Relaxed structures: Ca2Ir4ZnGa3

One point defect at a time was put into Ca2Ir4ZnGa3: Zn-on-Ca antisite; Ga vacancy (4-fold site); Ga-on-Ir antisite (site 3 of 3). The perfect cell has 30 atoms. Its lattice was held, and the atoms relaxed.

Ca2Ir4ZnGa3 (P-4m2), relaxed in PBEsol:
{"group": "P-4m2", "cell": {"a": 4.13, "c": 10.402}, "sites": [["Ca", "2g", 0, 0.5, 0.7542], ["Ga", "1d", 0, 0, 0.5], ["Ga", "2g", 0, 0.5, 0.1321], ["Ir", "1a", 0, 0, 0], ["Ir", "1b", 0.5, 0.5, 0], ["Ir", "2g", 0, 0.5, 0.3662], ["Zn", "1c", 0.5, 0.5, 0.5]]}

A neutral Zn-on-Ca antisite in Ca2Ir4ZnGa3 (P-4m2), 30-atom cell, relaxed in PBEsol:
30
Lattice="4.1296 4.1296 0 -4.1296 8.2592 0 0 0 10.4021" pbc="T T T"
Ir 2.085 2.151 0.025
Ir 0.181 8.231 0.041
Ir 0.07 4.128 0.062
Ir -1.993 6.158 0.059
Ir 2.095 6.255 0.088
Ir -4.055 8.292 0.07
Ga -1.925 8.286 1.352
Ga 2.165 4.229 1.495
Ga -1.944 4.118 1.572
Zn 0.2 2.071 1.904
Ca 0.127 10.37 2.497
Ca -0.005 6.211 2.564
Ir 1.674 3.353 3.716
Ir -2.373 8.829 3.724
Ir 1.975 8.204 3.999
Zn 2.005 5.783 4.785
Zn -2.025 6.472 5.006
Ga 3.87 4.006 5.058
Ga -0.226 8.397 5.07
Ga -0.063 4.147 5.323
Zn -2.104 10.255 5.808
Ir -0.27 1.988 6.524
Ir 0.107 6.33 6.48
Ir 0.175 10.332 6.618
Ca -2.015 4.172 7.78
Ca 2.097 4.121 7.977
Ca -2.008 8.245 8.017
Ga -0.005 2.069 8.988
Ga 0.055 6.175 8.987
Ga 0.041 10.332 9.09

A neutral Ga vacancy (4-fold site) in Ca2Ir4ZnGa3 (P-4m2), 30-atom cell, relaxed in PBEsol:
{"group": "C222", "cell": {"a": 5.84, "b": 17.52, "c": 10.402}, "sites": [["Ca", "4k", 0.25, 0.25, 0.7603], ["Ca", "8l", 0.2326, 0.4117, 0.2485], ["Ga", "4h", 0, 0.3419, 0.5], ["Ga", "4k", 0.25, 0.25, 0.1183], ["Ga", "8l", 0.236, 0.078, 0.8454], ["Ir", "2a", 0, 0, 0], ["Ir", "2b", 0, 0.5, 0], ["Ir", "4g", 0, 0.1584, 0], ["Ir", "4g", 0, 0.345, 0], ["Ir", "4k", 0.25, 0.25, 0.3594], ["Ir", "8l", 0.1592, 0.0564, 0.6008], ["Zn", "2c", 0, 0.5, 0.5], ["Zn", "4h", 0, 0.174, 0.5]]}

A neutral Ga-on-Ir antisite (site 3 of 3) in Ca2Ir4ZnGa3 (P-4m2), 30-atom cell, relaxed in PBEsol:
30
Lattice="4.1296 4.1296 0 -4.1296 8.2592 0 0 0 10.4021" pbc="T T T"
Ir 2.035 6.21 0.002
Ir 0 8.259 0.004
Ir -2.035 10.309 0.002
Ga 2.065 4.13 1.336
Ga -2.068 4.14 1.373
Ga -2.062 8.249 1.373
Ca 0 2.065 2.484
Ca 0.012 6.199 2.552
Ca -0.012 10.319 2.552
Ir -2.069 4.148 3.806
Ir 2.065 4.13 3.768
Ir -2.061 8.24 3.806
Ga 0.011 4.188 5.139
Ga -0.011 12.331 5.139
Zn 2.023 2.064 5.162
Zn 2.106 6.195 5.162
Ga 0 8.259 5.198
Zn -2.065 6.194 5.252
Ir 0.056 6.195 6.587
Ir -0.056 10.323 6.587
Ga 0 2.065 6.665
Ca 2.065 4.13 7.947
Ca -2.091 4.185 7.881
Ca -2.039 8.204 7.881
Ga -0.003 6.209 9.018
Ga 0.003 10.309 9.018
Ga 0 2.065 9.145
Ir -0.012 4.166 10.4
Ir -2.065 6.194 10.395
Ir 0.012 12.353 10.4
